Relaxed structures: AuGaSeTe

In AuGaSeTe at 2 GPa, every Ga atom was replaced by Al, Sc or Bi. Each began in the structure of AuGaSeTe, and the atoms and the lattice relaxed at 2 GPa within its symmetry.

AuAlSeTe (P3m1), at 2 GPa, relaxed in PBE (GPAW):
{"group": "P3m1", "cell": {"a": 4.292, "c": 6.935}, "sites": [["Al", "1a", 0, 0, 0.5351], ["Au", "1c", "2/3", "1/3", 0.9653], ["Se", "1a", 0, 0, 0.8717], ["Te", "1c", "2/3", "1/3", 0.3679]]}

AuBiSeTe (P3m1), at 2 GPa, relaxed in PBE (GPAW):
{"group": "P3m1", "cell": {"a": 4.376, "c": 7.471}, "sites": [["Au", "1c", "2/3", "1/3", 0.8899], ["Bi", "1a", 0, 0, 0.5647], ["Se", "1a", 0, 0, 0.9525], ["Te", "1c", "2/3", "1/3", 0.3328]]}
